Relaxed structures: MoSiC2

Films of MoSiC2 with (11-20) faces were cut to different thicknesses. Each has the bulk's composition, and bare surfaces. Indices refer to the conventional cell of the ordered crystal (P63mc). The in-plane lattice was held at the bulk's, and all atoms relaxed.

The (11-20) surface of MoSiC2 (P63mc), 4.7 Å film, relaxed in PBE (GPAW):
24
Lattice="11.1895 0 0 0 5.3929 0 0 0 16.112" pbc="T T F"
C 8.213 0.927 6.436
C 2.618 4.466 6.436
C 5.583 2.731 6.526
C 11.178 2.662 6.526
Si 6.408 1.106 6.742
Mo 9.242 2.602 6.708
Mo 3.647 2.791 6.708
Si 0.813 4.287 6.742
C 5.628 0.007 8.056
Mo 9.12 0.187 8.056
C 2.605 1.621 8.056
Si 0.651 1.753 8.056
Si 6.246 3.64 8.056
C 8.199 3.772 8.056
Mo 3.525 5.206 8.056
C 0.033 5.386 8.056
Si 6.408 1.106 9.37
Mo 9.242 2.602 9.404
Mo 3.647 2.791 9.404
Si 0.813 4.287 9.37
C 5.583 2.731 9.586
C 11.178 2.662 9.586
C 8.213 0.927 9.675
C 2.618 4.466 9.675

The (11-20) surface of MoSiC2 (P63mc), 6.2 Å film, relaxed in PBE (GPAW):
32
Lattice="11.1895 0 0 0 5.3929 0 0 0 17.6679" pbc="T T F"
C 8.204 0.82 6.447
C 2.61 4.573 6.447
C 5.571 2.68 6.512
C 11.166 2.713 6.512
Mo 9.219 2.479 6.708
Mo 3.624 2.914 6.708
Si 6.445 1.104 6.795
Si 0.85 4.289 6.795
C 2.604 1.707 7.952
Si 0.64 1.755 7.964
Si 6.234 3.638 7.964
C 8.199 3.686 7.952
C 5.683 0.026 8.076
Mo 9.166 0.136 8.112
Mo 3.571 5.257 8.112
C 0.088 5.367 8.076
Mo 3.571 2.561 9.556
C 0.088 2.67 9.592
C 5.683 2.723 9.592
Mo 9.166 2.832 9.556
Si 6.234 0.942 9.704
C 8.199 0.99 9.716
C 2.604 4.403 9.716
Si 0.64 4.451 9.704
Si 0.85 1.592 10.873
Si 6.445 3.801 10.873
Mo 3.624 0.218 10.96
Mo 9.219 5.175 10.96
C 11.166 0.017 11.156
C 2.61 1.876 11.221
C 8.204 3.516 11.221
C 5.571 5.376 11.156

The (11-20) surface of MoSiC2 (P63mc), 7.8 Å film, relaxed in PBE (GPAW):
40
Lattice="11.1895 0 0 0 5.3929 0 0 0 19.2239" pbc="T T F"
C 8.196 0.846 6.403
C 2.601 4.547 6.403
C 5.59 2.691 6.534
C 11.185 2.702 6.534
Mo 9.242 2.494 6.738
Mo 3.647 2.899 6.738
Si 6.43 1.097 6.771
Si 0.835 4.295 6.771
C 5.654 0.012 8.047
Mo 9.136 0.138 8.02
C 2.641 1.709 8.007
Si 0.671 1.759 8.008
Si 6.266 3.634 8.008
C 8.235 3.684 8.007
Mo 3.541 5.255 8.02
C 0.059 5.381 8.047
Si 6.227 0.925 9.612
C 8.164 0.892 9.612
C 0.119 2.654 9.612
Mo 3.609 2.701 9.612
C 5.714 2.739 9.612
Mo 9.204 2.692 9.612
Si 0.633 4.468 9.612
C 2.569 4.501 9.612
C 5.654 0.012 11.177
Mo 9.136 0.138 11.204
C 2.641 1.709 11.217
Si 0.671 1.759 11.216
Si 6.266 3.634 11.216
C 8.235 3.684 11.217
Mo 3.541 5.255 11.204
C 0.059 5.381 11.177
Si 6.43 1.097 12.453
Mo 9.242 2.494 12.485
Mo 3.647 2.899 12.485
Si 0.835 4.295 12.453
C 5.59 2.691 12.69
C 11.185 2.702 12.69
C 8.196 0.846 12.821
C 2.601 4.547 12.821
